Relaxed structures: PtTe

In PtTe, one Pt atom in 14 was replaced by Ga, In or Bi. All runs used one cell of 28 atoms, in which the atoms and the lattice relaxed.

Ga substituting for Pt in PtTe (R-3m), 1 in 14, relaxed in PBEsol (VASP):
{"group": "R3", "cell": {"a": 10.508, "c": 19.768}, "sites": [["Ga", "3a", 0, 0, 0.5055], ["Pt", "3a", 0, 0, 0.7731], ["Pt", "9b", 0.0473, 0.2377, 0.4397], ["Pt", "9b", 0.0476, 0.2384, 0.1794], ["Pt", "9b", 0.1428, 0.7145, 0.5125], ["Pt", "9b", 0.1437, 0.7147, 0.7731], ["Te", "3a", 0, 0, 0.0442], ["Te", "3a", 0, 0, 0.241], ["Te", "9b", 0.0475, 0.2373, 0.9077], ["Te", "9b", 0.0486, 0.2379, 0.7114], ["Te", "9b", 0.1362, 0.7152, 0.245], ["Te", "9b", 0.1399, 0.7134, 0.0433]]}

In substituting for Pt in PtTe (R-3m), 1 in 14, relaxed in PBEsol (VASP):
{"group": "R3", "cell": {"a": 10.558, "c": 19.834}, "sites": [["In", "3a", 0, 0, 0.6542], ["Pt", "3a", 0, 0, 0.915], ["Pt", "9b", 0.0463, 0.2372, 0.3215], ["Pt", "9b", 0.05, 0.2447, 0.5812], ["Pt", "9b", 0.1427, 0.7119, 0.6545], ["Pt", "9b", 0.1441, 0.7142, 0.9154], ["Te", "3a", 0, 0, 0.1867], ["Te", "3a", 0, 0, 0.3828], ["Te", "9b", 0.0448, 0.2364, 0.0491], ["Te", "9b", 0.0524, 0.2379, 0.8529], ["Te", "9b", 0.1238, 0.718, 0.391], ["Te", "9b", 0.1421, 0.715, 0.1881]]}

Bi substituting for Pt in PtTe (R-3m), 1 in 14, relaxed in PBEsol (VASP):
{"group": "R3", "cell": {"a": 10.603, "c": 19.766}, "sites": [["Bi", "3a", 0, 0, 0.6538], ["Pt", "3a", 0, 0, 0.9156], ["Pt", "9b", 0.0467, 0.2376, 0.3209], ["Pt", "9b", 0.0522, 0.2483, 0.5804], ["Pt", "9b", 0.1417, 0.7103, 0.6548], ["Pt", "9b", 0.145, 0.7147, 0.9151], ["Te", "3a", 0, 0, 0.1865], ["Te", "3a", 0, 0, 0.3821], ["Te", "9b", 0.0429, 0.2366, 0.0488], ["Te", "9b", 0.054, 0.2368, 0.8519], ["Te", "9b", 0.1139, 0.7207, 0.3945], ["Te", "9b", 0.1419, 0.7166, 0.1877]]}
